Relaxed structures: Mg2Zn3O5

Biaxial strain was applied to Mg2Zn3O5 in the (010) plane. Positive strain is tensile. Indices refer to the conventional cell of the ordered crystal (Imm2). On the cubic axes of the simpler crystal in which Mg and Zn aren't told apart, (010) is of the type {110}. The atoms and the rest of the lattice relaxed, so that the only stress is the imposed one.

Mg2Zn3O5 (Imm2), -1% biaxial strain in the (010) plane, relaxed in PBEsol (VASP):
{"group": "Imm2", "cell": {"a": 3.2, "b": 16.24, "c": 4.514}, "sites": [["Mg", "4d", 0, 0.1993, 0.004], ["O", "2b", 0, 0.5, 0.7497], ["O", "4d", 0, 0.1007, 0.7516], ["O", "4d", 0, 0.2986, 0.753], ["Zn", "2a", 0, 0, 0.9926], ["Zn", "4d", 0, 0.3997, 0.9953]]}

Mg2Zn3O5 (Imm2), -0.5% biaxial strain in the (010) plane, relaxed in PBEsol (VASP):
{"group": "Imm2", "cell": {"a": 3.217, "b": 16.162, "c": 4.537}, "sites": [["Mg", "4d", 0, 0.1993, 0.0049], ["O", "2b", 0, 0.5, 0.7485], ["O", "4d", 0, 0.1007, 0.7504], ["O", "4d", 0, 0.2986, 0.7519], ["Zn", "2a", 0, 0, 0.9938], ["Zn", "4d", 0, 0.3997, 0.9966]]}

Mg2Zn3O5 (Imm2), +0.5% biaxial strain in the (010) plane, relaxed in PBEsol (VASP):
{"group": "Imm2", "cell": {"a": 3.249, "b": 16.013, "c": 4.583}, "sites": [["Mg", "4d", 0, 0.1994, 0.0067], ["O", "2b", 0, 0.5, 0.7462], ["O", "4d", 0, 0.1007, 0.7483], ["O", "4d", 0, 0.2987, 0.75], ["Zn", "2a", 0, 0, 0.9961], ["Zn", "4d", 0, 0.3997, 0.9989]]}

Mg2Zn3O5 (Imm2), +1% biaxial strain in the (010) plane, relaxed in PBEsol (VASP):
{"group": "Imm2", "cell": {"a": 3.265, "b": 15.943, "c": 4.606}, "sites": [["Mg", "4d", 0, 0.1994, 0.0075], ["O", "2b", 0, 0.5, 0.7452], ["O", "4d", 0, 0.1007, 0.7473], ["O", "4d", 0, 0.2988, 0.7491], ["Zn", "2a", 0, 0, 0.9971], ["Zn", "4d", 0, 0.3997, 0]]}

Mg2Zn3O5 (Imm2), +1% biaxial strain in the (010) plane, other dimensions held, relaxed in PBEsol (VASP):
{"group": "Imm2", "cell": {"a": 3.265, "b": 16.086, "c": 4.606}, "sites": [["Mg", "4d", 0, 0.1994, 0.0067], ["O", "2b", 0, 0.5, 0.746], ["O", "4d", 0, 0.1007, 0.7482], ["O", "4d", 0, 0.2988, 0.7502], ["Zn", "2a", 0, 0, 0.9959], ["Zn", "4d", 0, 0.3998, 0.9989]]}
